Relaxed structures: Ca3Pt3Cu

In Ca3Pt3Cu, one Cu atom in 6 was replaced by Zn or Au. All runs used one cell of 42 atoms, in which the atoms and the lattice relaxed.

Ca3Pt3Cu (Cmcm), relaxed in r2SCAN:
{"group": "Cmcm", "cell": {"a": 4.235, "b": 10.216, "c": 13.786}, "sites": [["Ca", "4c", 0, 0.0038, 0.25], ["Ca", "8f", 0, 0.2864, 0.1029], ["Cu", "4a", 0, 0, 0], ["Pt", "4c", 0, 0.2897, 0.75], ["Pt", "8f", 0, 0.4229, 0.584]]}

Ca3Pt3Cu (Cmcm), relaxed in PBEsol:
{"group": "Cmcm", "cell": {"a": 4.212, "b": 10.148, "c": 13.658}, "sites": [["Ca", "4c", 0, 0.0028, 0.25], ["Ca", "8f", 0, 0.2862, 0.1029], ["Cu", "4a", 0, 0, 0], ["Pt", "4c", 0, 0.29, 0.75], ["Pt", "8f", 0, 0.4231, 0.5842]]}

Zn substituting for Cu in Ca3Pt3Cu (Cmcm), 1 in 6, relaxed in r2SCAN:
{"group": "C2/m", "cell": {"a": 10.241, "b": 12.696, "c": 13.804, "beta": 90.13}, "sites": [["Ca", "4i", 0.0046, 0, 0.7474], ["Ca", "4i", 0.2102, 0.5, 0.1046], ["Ca", "4i", 0.2128, 0.5, 0.3977], ["Ca", "8j", 0.0048, 0.3334, 0.7489], ["Ca", "8j", 0.2133, 0.1667, 0.3972], ["Ca", "8j", 0.2138, 0.1682, 0.1036], ["Cu", "2c", 0, 0, 0.5], ["Cu", "4g", 0, 0.3328, 0], ["Cu", "4h", 0, 0.3336, 0.5], ["Pt", "4i", 0.0773, 0.5, 0.5846], ["Pt", "4i", 0.0782, 0.5, 0.9164], ["Pt", "4i", 0.2114, 0.5, 0.7504], ["Pt", "8j", 0.0776, 0.1668, 0.5837], ["Pt", "8j", 0.0778, 0.1654, 0.9153], ["Pt", "8j", 0.211, 0.1662, 0.7496], ["Zn", "2a", 0, 0, 0]]}

Zn substituting for Cu in Ca3Pt3Cu (Cmcm), 1 in 6, relaxed in PBEsol:
{"group": "C2/m", "cell": {"a": 10.168, "b": 12.63, "c": 13.677, "beta": 90.15}, "sites": [["Ca", "4i", 0.0036, 0, 0.7473], ["Ca", "4i", 0.2104, 0.5, 0.1046], ["Ca", "4i", 0.213, 0.5, 0.3978], ["Ca", "8j", 0.0038, 0.3334, 0.749], ["Ca", "8j", 0.2135, 0.1667, 0.3973], ["Ca", "8j", 0.214, 0.1683, 0.1035], ["Cu", "2c", 0, 0, 0.5], ["Cu", "4g", 0, 0.3329, 0], ["Cu", "4h", 0, 0.3336, 0.5], ["Pt", "4i", 0.0771, 0.5, 0.5848], ["Pt", "4i", 0.0781, 0.5, 0.9162], ["Pt", "4i", 0.2111, 0.5, 0.7505], ["Pt", "8j", 0.0773, 0.1668, 0.584], ["Pt", "8j", 0.0776, 0.1657, 0.915], ["Pt", "8j", 0.2107, 0.1662, 0.7496], ["Zn", "2a", 0, 0, 0]]}

Au substituting for Cu in Ca3Pt3Cu (Cmcm), 1 in 6, relaxed in r2SCAN:
{"group": "C2/m", "cell": {"a": 10.193, "b": 12.825, "c": 13.79, "beta": 90.34}, "sites": [["Au", "2a", 0, 0, 0], ["Ca", "4i", 0.0054, 0, 0.7489], ["Ca", "4i", 0.2136, 0.5, 0.3975], ["Ca", "4i", 0.2144, 0.5, 0.1031], ["Ca", "8j", 0.0043, 0.3344, 0.7497], ["Ca", "8j", 0.2102, 0.1655, 0.1027], ["Ca", "8j", 0.2136, 0.1668, 0.397], ["Cu", "2c", 0, 0, 0.5], ["Cu", "4g", 0, 0.3375, 0], ["Cu", "4h", 0, 0.3334, 0.5], ["Pt", "4i", 0.0775, 0.5, 0.5835], ["Pt", "4i", 0.0786, 0.5, 0.9149], ["Pt", "4i", 0.2117, 0.5, 0.7496], ["Pt", "8j", 0.0775, 0.1666, 0.5831], ["Pt", "8j", 0.0799, 0.1772, 0.9131], ["Pt", "8j", 0.2115, 0.1669, 0.7488]]}

Au substituting for Cu in Ca3Pt3Cu (Cmcm), 1 in 6, relaxed in PBEsol:
{"group": "C2/m", "cell": {"a": 10.128, "b": 12.752, "c": 13.66, "beta": 90.32}, "sites": [["Au", "2a", 0, 0, 0], ["Ca", "4i", 0.0045, 0, 0.7489], ["Ca", "4i", 0.2139, 0.5, 0.3976], ["Ca", "4i", 0.2143, 0.5, 0.1031], ["Ca", "8j", 0.0034, 0.3344, 0.7495], ["Ca", "8j", 0.2105, 0.1656, 0.1028], ["Ca", "8j", 0.2137, 0.1668, 0.397], ["Cu", "2c", 0, 0, 0.5], ["Cu", "4g", 0, 0.3373, 0], ["Cu", "4h", 0, 0.3334, 0.5], ["Pt", "4i", 0.0773, 0.5, 0.5838], ["Pt", "4i", 0.0782, 0.5, 0.9147], ["Pt", "4i", 0.2114, 0.5, 0.7496], ["Pt", "8j", 0.0772, 0.1666, 0.5834], ["Pt", "8j", 0.0795, 0.1767, 0.9131], ["Pt", "8j", 0.2114, 0.167, 0.7489]]}
